Relaxed structures from a DFT study of Ga on In's site in InAs (F-43m); neutral

They can include metastable forms, forms that only their symmetry keeps from distorting, and reference structures, such as a clean host or a free molecule. Many lattices were held, and may come from another functional.

A supercell with the defect (32 As, 1 Ga and 31 In atoms), relaxed in r2SCAN:
64
Lattice="0 12.2627 0 -12.2627 0 0 0 0 12.2627" pbc="T T T"
Ga -0.001 0 0
In -9.228 3.034 0
In -3.037 3.035 0.002
In -6.132 6.131 0.001
In -0.001 6.129 0.001
In -9.229 9.227 0.002
In -3.036 9.226 0
In -6.132 12.26 0.001
As -10.817 1.446 1.445
As -1.444 10.819 1.444
As -4.598 1.533 1.531
As -7.678 4.584 1.524
As -1.532 4.598 1.532
As -10.73 7.665 1.531
As -4.582 7.68 1.524
As -7.664 10.731 1.532
In -9.228 -0.001 3.037
In -3.037 0 3.036
In -0.002 3.034 3.037
In 0.001 9.226 3.036
In -6.136 3.064 3.065
In -9.199 6.127 3.066
In -3.066 6.134 3.066
In -6.129 9.197 3.066
As -7.678 1.526 4.583
As -1.531 1.532 4.598
As -10.737 4.584 4.582
As -4.597 4.598 4.597
As -7.663 7.665 4.598
As -1.524 7.681 4.582
As -10.729 10.731 4.597
As -4.583 10.739 4.582
In -6.132 -0.001 6.132
In -9.199 3.064 6.128
In -3.065 3.064 6.136
In -6.132 6.129 6.133
In -0.001 6.131 6.132
In -9.198 9.197 6.136
In -3.066 9.197 6.129
In -0.001 12.26 6.132
As -10.73 1.532 7.663
As -4.583 1.526 7.678
As -7.664 4.598 7.664
As -1.524 4.584 7.678
As -10.737 7.68 7.678
As -4.597 7.665 7.664
As -7.678 10.739 7.679
As -1.532 10.73 7.664
In -9.228 0.001 9.228
In 0.001 3.035 9.227
In -6.129 3.064 9.199
In -9.199 6.134 9.199
In -3.065 6.127 9.199
In -6.136 9.197 9.199
In -0.002 9.226 9.228
In -3.037 12.261 9.228
As -7.663 1.533 10.73
As -10.729 4.598 10.73
As -4.583 4.585 10.737
As -7.679 7.681 10.737
As -1.531 7.665 10.73
As -4.597 10.731 10.729
As -1.445 1.447 10.816
As -10.817 10.819 10.817

A supercell with the defect (108 As, 1 Ga and 107 In atoms), relaxed in r2SCAN:
216
Lattice="0 18.3941 0 -18.3941 0 0 0 0 18.3941" pbc="T T T"
In -12.264 0 -0.001
In -6.13 0 0
Ga 0.002 0.001 -0.001
In -15.363 3.031 -0.001
In -3.031 3.031 0.002
In -9.197 3.064 0
In -12.277 6.118 0.002
In 0.001 6.13 -0.001
In -15.33 9.197 0
In -9.197 9.197 -0.001
In -3.063 9.197 0
In -6.117 12.277 0.002
In 0 12.264 0
In -9.197 15.33 0
In -15.363 15.363 0.002
In -3.03 15.364 -0.001
As -16.952 1.442 1.443
As -1.441 16.953 1.441
As -10.731 1.532 1.532
As -4.597 1.531 1.532
As -13.82 4.574 1.526
As -7.662 4.596 1.532
As -1.531 4.596 1.531
As -16.862 7.663 1.533
As -10.736 7.658 1.529
As -4.597 7.662 1.531
As -13.798 10.731 1.532
As -7.658 10.736 1.529
As -1.533 10.731 1.533
As -16.863 13.797 1.532
As -10.732 13.797 1.531
As -4.574 13.82 1.526
As -13.798 16.863 1.532
As -7.663 16.861 1.533
In -3.031 0.001 3.031
In -0.002 3.031 3.031
In 0.001 15.363 3.031
In -15.363 18.392 3.031
In -9.197 0 3.063
In -12.27 3.063 3.062
In -6.129 3.065 3.065
In -15.331 6.124 3.063
In -9.198 6.13 3.063
In -3.064 6.129 3.064
In -12.264 9.196 3.063
In -6.13 9.198 3.063
In 0 9.197 3.063
In -15.329 12.265 3.065
In -9.196 12.264 3.063
In -3.063 12.27 3.063
In -12.265 15.33 3.064
In -6.124 15.331 3.063
As -13.82 1.526 4.574
As -7.663 1.531 4.597
As -1.532 1.531 4.597
As -16.869 4.574 4.574
As -10.733 4.595 4.595
As -4.598 4.598 4.598
As -13.799 7.661 4.595
As -7.664 7.664 4.596
As -1.532 7.662 4.597
As -16.863 10.731 4.597
As -10.73 10.73 4.597
As -4.595 10.733 4.595
As -13.796 13.796 4.598
As -7.661 13.799 4.595
As -1.526 13.82 4.574
As -16.863 16.862 4.597
As -10.732 16.863 4.597
As -4.574 16.868 4.574
In -12.277 0.003 6.117
In 0 0 6.13
In -15.331 3.063 6.124
In -9.198 3.063 6.13
In -3.065 3.065 6.129
In -18.392 6.117 6.117
In -12.264 6.13 6.129
In -6.131 6.131 6.131
In -15.331 9.196 6.13
In -9.197 9.197 6.13
In -3.063 9.198 6.13
In -12.263 12.263 6.131
In -6.129 12.265 6.129
In -0.002 12.277 6.117
In -15.329 15.329 6.129
In -9.196 15.331 6.13
In -3.063 15.332 6.124
In -6.117 18.392 6.117
As -16.862 1.532 7.663
As -10.737 1.529 7.658
As -4.597 1.531 7.663
As -13.799 4.595 7.661
As -7.664 4.596 7.664
As -1.532 4.596 7.663
As -16.866 7.658 7.658
As -10.731 7.663 7.663
As -4.597 7.664 7.664
As -13.798 10.73 7.664
As -7.663 10.731 7.663
As -1.529 10.736 7.658
As -16.863 13.797 7.663
As -10.73 13.798 7.664
As -4.595 13.799 7.661
As -13.798 16.862 7.662
As -7.658 16.866 7.658
As -1.533 16.861 7.663
In -15.33 0 9.197
In -9.197 0.001 9.197
In -3.064 0 9.197
In -12.264 3.063 9.196
In -6.13 3.063 9.198
In 0 3.064 9.197
In -15.331 6.13 9.196
In -9.197 6.131 9.197
In -3.063 6.13 9.198
In -12.264 9.197 9.197
In -6.13 9.197 9.197
In 0.001 9.197 9.197
In -15.331 12.264 9.198
In -9.197 12.264 9.197
In -3.063 12.264 9.196
In -12.264 15.331 9.198
In -6.13 15.331 9.196
In 0 15.331 9.197
As -13.798 1.531 10.732
As -7.658 1.529 10.737
As -1.532 1.532 10.731
As -16.863 4.596 10.732
As -10.73 4.596 10.73
As -4.595 4.595 10.733
As -13.798 7.664 10.73
As -7.663 7.663 10.731
As -1.529 7.658 10.736
As -16.866 10.736 10.737
As -10.731 10.731 10.731
As -4.597 10.73 10.73
As -13.799 13.799 10.733
As -7.664 13.798 10.73
As -1.532 13.797 10.732
As -16.861 16.861 10.731
As -10.736 16.866 10.736
As -4.597 16.863 10.732
In -6.117 0.002 12.277
In 0.001 0 12.264
In -15.329 3.065 12.265
In -9.196 3.063 12.264
In -3.063 3.062 12.269
In -12.263 6.131 12.263
In -6.129 6.13 12.264
In -0.002 6.117 12.276
In -15.331 9.198 12.264
In -9.197 9.197 12.264
In -3.063 9.196 12.264
In -18.392 12.277 12.277
In -12.264 12.265 12.264
In -6.131 12.263 12.263
In -15.331 15.331 12.27
In -9.198 15.331 12.264
In -3.065 15.329 12.264
In -12.277 18.392 12.277
As -16.863 1.531 13.798
As -10.732 1.531 13.798
As -4.574 1.526 13.82
As -13.796 4.598 13.796
As -7.661 4.595 13.799
As -1.527 4.574 13.82
As -16.863 7.662 13.798
As -10.73 7.664 13.798
As -4.595 7.661 13.799
As -13.799 10.733 13.799
As -7.664 10.73 13.798
As -1.532 10.732 13.798
As -16.868 13.82 13.821
As -10.733 13.799 13.799
As -4.598 13.796 13.796
As -13.82 16.868 13.82
As -7.662 16.862 13.798
As -1.532 16.862 13.797
In -9.197 0 15.33
In -12.264 3.065 15.329
In -6.124 3.063 15.331
In -15.329 6.129 15.329
In -9.196 6.13 15.331
In -3.063 6.125 15.331
In -12.264 9.198 15.331
In -6.13 9.196 15.331
In 0 9.197 15.33
In -15.331 12.27 15.331
In -9.198 12.264 15.331
In -3.065 12.265 15.329
In -12.27 15.332 15.332
In -6.129 15.329 15.329
In -15.363 0.001 15.363
In 0.001 3.031 15.363
In -0.002 15.363 15.363
In -3.031 18.392 15.363
As -13.798 1.531 16.863
As -7.663 1.532 16.862
As -16.863 4.596 16.863
As -10.732 4.597 16.863
As -4.574 4.574 16.868
As -13.798 7.662 16.863
As -7.658 7.658 16.866
As -1.532 7.663 16.862
As -16.862 10.731 16.862
As -10.737 10.736 16.866
As -4.597 10.731 16.863
As -13.82 13.82 16.869
As -7.663 13.797 16.863
As -1.532 13.797 16.863
As -10.731 16.861 16.862
As -4.597 16.862 16.863
As -1.443 1.442 16.952
As -16.952 16.951 16.952
In -6.117 6.117 18.392
In -12.277 12.277 18.392

A supercell with the defect (32 As, 1 Ga and 31 In atoms), relaxed in HSE06 with r2SCAN's correction to the forces for the k-mesh:
64
Lattice="0 12.2189 0 -12.2189 0 0 0 0 12.2189" pbc="T T T"
Ga -0.002 0 0.001
In -9.192 3.026 -0.001
In -3.029 3.027 0.001
In -6.11 6.109 0.001
In -0.001 6.107 0.001
In -9.193 9.191 0.002
In -6.11 12.216 0.001
As -10.771 1.448 1.446
As -1.447 10.772 1.447
As -4.581 1.527 1.526
As -7.65 4.569 1.519
As -1.527 4.581 1.526
As -10.691 7.637 1.526
As -4.567 7.651 1.52
As -7.637 10.692 1.527
In -3.028 0.001 3.028
In -0.002 3.026 3.028
In -12.217 9.19 3.028
In -9.192 12.218 3.028
In -6.114 3.053 3.054
In -9.165 6.105 3.055
In -3.054 6.112 3.054
In -6.107 9.164 3.055
As -7.65 1.521 4.568
As -1.526 1.527 4.582
As -10.698 4.569 4.568
As -4.581 4.582 4.581
As -7.636 7.637 4.582
As -1.52 7.652 4.567
As -10.691 10.692 4.581
As -4.568 10.699 4.568
In -6.11 -0.001 6.11
In -9.166 3.053 6.107
In -3.054 3.053 6.114
In -6.11 6.108 6.11
In -0.001 6.109 6.11
In -9.165 9.164 6.114
In -3.055 9.165 6.107
In -0.001 12.217 6.11
As -10.691 1.527 7.636
As -4.568 1.521 7.65
As -7.637 4.582 7.637
As -1.519 4.569 7.65
As -4.581 7.638 7.637
As -1.526 10.692 7.637
As -10.698 7.651 7.65
As -7.65 10.7 7.65
In -9.192 0.002 9.193
In -12.217 3.027 9.191
In -6.107 3.053 9.166
In -9.166 6.112 9.166
In -3.054 6.106 9.165
In -6.114 9.164 9.165
In -0.001 9.191 9.193
In -3.028 12.218 9.192
As -7.635 1.527 10.692
As -10.691 4.582 10.691
As -4.568 4.569 10.698
As -1.525 7.637 10.692
As -7.65 7.652 10.698
As -4.581 10.692 10.691
As -1.447 1.449 10.77
As -10.771 10.773 10.771
In -3.028 9.19 12.218

A supercell with the defect (32 As, 1 Ga and 31 In atoms), relaxed in PBEsol with r2SCAN's correction to the forces for the k-mesh:
64
Lattice="0 12.2452 0 -12.2452 0 0 0 0 12.2452" pbc="T T T"
In -6.123 0 0.001
Ga 0 0.002 -0.001
In -9.215 3.03 0.001
In -3.032 3.03 0
In -6.123 6.122 0.001
In -9.216 9.214 0.002
In -3.031 9.214 0.001
As -10.802 1.443 1.443
As -1.44 10.804 1.441
As -4.59 1.53 1.53
As -7.667 4.577 1.522
As -1.53 4.591 1.529
As -10.715 7.652 1.529
As -4.576 7.669 1.523
As -7.654 10.716 1.53
In -9.215 -0.001 3.031
In -0.002 3.03 3.031
In 0 9.213 3.031
In -3.031 12.243 3.031
In -6.126 3.059 3.061
In -9.186 6.117 3.061
In -3.061 6.123 3.061
In -6.121 9.184 3.061
As -7.668 1.523 4.576
As -1.53 1.53 4.591
As -10.723 4.576 4.577
As -4.591 4.591 4.592
As -7.655 7.654 4.591
As -1.523 7.669 4.576
As -10.714 10.714 4.591
As -4.576 10.722 4.576
In -6.121 0.001 6.123
In 0 -0.001 6.122
In -9.185 3.06 6.12
In -3.061 3.06 6.127
In -6.123 6.124 6.122
In 0 6.123 6.123
In -9.185 9.185 6.127
In -3.061 9.184 6.122
As -10.714 1.53 7.653
As -4.575 1.523 7.669
As -7.653 4.593 7.652
As -1.522 4.578 7.668
As -10.722 7.669 7.669
As -4.592 7.654 7.654
As -7.667 10.724 7.667
As -1.529 10.715 7.653
In 0 3.03 9.213
In -6.121 3.061 9.184
In -9.185 6.125 9.185
In -3.061 6.119 9.185
In -6.128 9.184 9.186
In 0 9.214 9.216
In -9.214 12.244 9.215
In -3.031 12.244 9.215
As -7.653 1.531 10.714
As -10.714 4.591 10.714
As -4.577 4.577 10.722
As -7.669 7.669 10.723
As -1.53 7.654 10.715
As -4.591 10.715 10.715
As -1.443 1.444 10.801
As -10.802 10.803 10.803
In -0.001 6.121 12.244
